Trigonal YNiAl4Si2 from first principles

YNiAl4Si2 was derived from YNiAl4Ge2 (R-3m) by replacing Ge by Si.

The geometry is from r2SCAN (500 eV cutoff) under symmetry constraints. Values from PBEsol and the machine-learned potential PET-OMat-S follow a separate relaxation.

Computing times, on virtual CPUs of a shared AMD EPYC server
Method | k-points | One run
r2SCAN | 10×10×10 | 62 s on 1 CPU
PBEsol | 10×10×10 | 43 s on 1 CPU
r2SCAN+rVV10 | 10×10×10 | 38 s on 1 CPU
HSE06 | 8×8×8 | 30 s on 8 CPUs
PET-OMat-S | n/a | under 1 s on 1 CPU
One run is the wall time to compute the 8-atom cell from scratch, at fixed geometry with those k-points, plus any analysis of its bands, orbitals and charges, which differs between methods.

The properties listed below are for a state with no moment on Ni. The density of states is a broadened average over interpolated bands, and can be 20% or more from the value at the Fermi level itself.

Formation energy (eV/atom): r2SCAN gives −0.498, PBEsol gives −0.465, PET-OMat-S gives −0.427
Volume per atom (Å³): r2SCAN gives 18.09, PBEsol gives 17.81, PET-OMat-S gives 18.27
Bulk modulus (GPa): PBEsol gives 96, PET-OMat-S gives 82
Density of states at E_F (states/eV per atom): r2SCAN gives 0.21, PBEsol gives 0.25
Shear modulus (GPa): PBEsol gives 58, PET-OMat-S gives 46
Debye temperature from elasticity (K): PBEsol gives 506, PET-OMat-S gives 455
Highest phonon at Γ (cm⁻¹): PBEsol gives 368, PET-OMat-S gives 342

It has no band gap in r2SCAN. It has none in HSE06 either.

At 0 K, PBEsol finds no imaginary vibration at the zone centre.

Trigonal, R-3m (No. 166, hexagonal axes), with a = 4.047 Å, c = 30.614 Å
Al 6c (0, 0, 0.1900), 6c (0, 0, 0.4217)
Ni 3b (0, 0, 1/2)
Si 6c (0, 0, 0.2758)
Y 3a (0, 0, 0)